Crystal record: WMoRu2 (Cmmm)

This crystal was derived from NbMoRu2 (Cmmm; itself made from NbRu by substitution) by replacing Nb by W.

How was it computed?
PBEsol: plane-wave DFT (our DFT code), gave the structure
MACE-MPA-0: machine-learned potential, relaxed for itself
PW91: plane-wave DFT (VASP), relaxed for itself

Computing times, on virtual CPUs of a shared Intel Xeon (Granite Rapids) server
Method | k-points | One run
PBEsol (our DFT code) | 9×9×14 | 1.8 min on 1 CPU
PW91 (VASP) | 9×9×14 | not given
r2SCAN (VASP) | 9×9×14 | not given
MACE-MPA-0 | n/a | under 1 s on 1 CPU
One run is the wall time to compute the 4-atom cell from scratch, at fixed geometry with those k-points, plus any analysis of its bands, orbitals and charges, which differs between methods.

The density of states is a broadened average over interpolated bands, and can be 20% or more from the value at the Fermi level itself. The Fermi velocity is from interpolated bands, which at times puts it 10 to 20% too low.

Where are the atoms?
{"space_group": "Cmmm (No. 65)", "abc_angstrom": [5.516, 7.589, 2.761], "angles": [90, 90, 90], "sites": [["W", "2b", 0, 0.5, 0], ["Mo", "2a", 0, 0, 0], ["Ru", "4f", 0.25, 0.25, 0.5]]}

What does the calculation predict?
Formation energy (eV/atom): PBEsol gives 0.060, MACE-MPA-0 gives 0.057, PW91 gives 0.058
Volume per atom (Å³): PBEsol gives 14.45, MACE-MPA-0 gives 15.02, PW91 gives 14.90
Bulk modulus (GPa): PBEsol gives 316, MACE-MPA-0 gives 275
Density of states at E_F (states/eV per atom): PBEsol gives 1.00, PW91 gives 1.04
Shear modulus (GPa): PBEsol gives 134, MACE-MPA-0 gives 106
Debye temperature from elasticity (K): PBEsol gives 426, MACE-MPA-0 gives 382
Highest phonon at Γ (cm⁻¹): PBEsol gives 214, MACE-MPA-0 gives 169
Mean Fermi velocity (10⁵ m/s): PBEsol gives 5.1, PW91 gives 5.0

It has no band gap in PBEsol, and the states at the Fermi level are mainly Ru d and Mo d.

What is known of its stability?
At 0 K, PBEsol finds no imaginary vibration at the zone centre. In PBEsol it is unstable against its elements.